Relaxed structures: HfZrN2Br2

A uniaxial stress strained a sheet of HfZrN2Br2 in its plane, at right angles to a shortest lattice vector. Positive strain is tensile. The atoms and the rest of the lattice relaxed, so that the only stress is the imposed one.

A sheet of HfZrN2Br2, relaxed in LDA (GPAW):
6
Lattice="0 3.5696 0 -3.0913 -1.7848 0 0 0 19.3418" pbc="T T F"
Br -2.061 0 6.441
Hf -1.03 1.785 8.38
N 0 0 8.8
N -1.03 1.785 10.508
Zr 0 0 10.944
Br -2.061 0 12.893

A sheet of HfZrN2Br2, relaxed in PBEsol (VASP):
6
Lattice="0 3.6029 0 -3.1202 -1.8015 0 0 0 19.3418" pbc="T T F"
Br -2.08 0 6.421
Hf -1.04 1.801 8.375
N 0 0 8.788
N -1.04 1.801 10.509
Zr 0 0 10.952
Br -2.08 0 12.92

A sheet of HfZrN2Br2, +1.5% uniaxial strain in its plane, at right angles to a shortest lattice vector, relaxed in LDA (GPAW):
6
Lattice="0 3.5477 0 -3.1377 -1.7738 0 0 0 19.3418" pbc="T T F"
Br -2.084 0 6.452
Hf -1.045 1.774 8.386
N -3.125 1.774 8.801
N -1.059 1.774 10.507
Zr -0.002 0 10.938
Br -2.098 0 12.881

A sheet of HfZrN2Br2, +1.5% uniaxial strain in its plane, at right angles to a shortest lattice vector, relaxed in PBEsol (VASP):
6
Lattice="0 3.5806 0 -3.167 -1.7903 0 0 0 19.3418" pbc="T T F"
Br -2.101 0 6.432
Hf -1.055 1.79 8.382
N -3.154 1.79 8.789
N -1.07 1.79 10.508
Zr -0.002 0 10.946
Br -2.119 0 12.909

A sheet of HfZrN2Br2, +3% uniaxial strain in its plane, at right angles to a shortest lattice vector, relaxed in LDA (GPAW):
6
Lattice="0 3.5276 0 -3.1841 -1.7638 0 0 0 19.3418" pbc="T T F"
Br -2.104 0 6.463
Hf -1.06 1.764 8.393
N -3.16 1.764 8.803
N -1.087 1.764 10.506
Zr -0.004 0 10.931
Br -2.137 0 12.87

A sheet of HfZrN2Br2, +3% uniaxial strain in its plane, at right angles to a shortest lattice vector, relaxed in PBEsol (VASP):
6
Lattice="0 3.5602 0 -3.2138 -1.7801 0 0 0 19.3418" pbc="T T F"
Br -2.119 0 6.443
Hf -1.069 1.78 8.388
N -3.19 1.78 8.79
N -1.098 1.78 10.506
Zr -0.004 0 10.94
Br -2.161 0 12.898

A sheet of HfZrN2Br2, +6% uniaxial strain in its plane, at right angles to a shortest lattice vector, relaxed in LDA (GPAW):
6
Lattice="0 3.4927 0 -3.2768 -1.7463 0 0 0 19.3418" pbc="T T F"
Br -2.138 0 6.485
Hf -1.087 1.746 8.406
N -3.233 1.746 8.806
N -1.139 1.746 10.502
Zr -0.01 0 10.918
Br -2.223 0 12.848

A sheet of HfZrN2Br2, +6% uniaxial strain in its plane, at right angles to a shortest lattice vector, relaxed in PBEsol (VASP):
6
Lattice="0 3.5245 0 -3.3074 -1.7622 0 0 0 19.3418" pbc="T T F"
Br -2.147 0 6.464
Hf -1.097 1.762 8.401
N -3.265 1.762 8.794
N -1.152 1.762 10.503
Zr -0.01 0 10.927
Br -2.251 0 12.877

A sheet of HfZrN2Br2, +6% uniaxial strain in its plane, at right angles to a shortest lattice vector, other dimensions held, relaxed in LDA (GPAW):
6
Lattice="0 3.5696 0 -3.2768 -1.7848 0 0 0 19.3418" pbc="T T F"
Br -2.152 0 6.517
Hf -1.087 1.785 8.418
N -3.246 1.785 8.809
N -1.125 1.785 10.5
Zr -0.009 0 10.906
Br -2.211 0 12.817

A sheet of HfZrN2Br2, +6% uniaxial strain in its plane, at right angles to a shortest lattice vector, other dimensions held, relaxed in PBEsol (VASP):
6
Lattice="0 3.6029 0 -3.3074 -1.8014 0 0 0 19.3418" pbc="T T F"
Br -2.165 0 6.496
Hf -1.096 1.801 8.413
N -3.278 1.801 8.797
N -1.137 1.801 10.5
Zr -0.009 0 10.914
Br -2.237 0 12.846
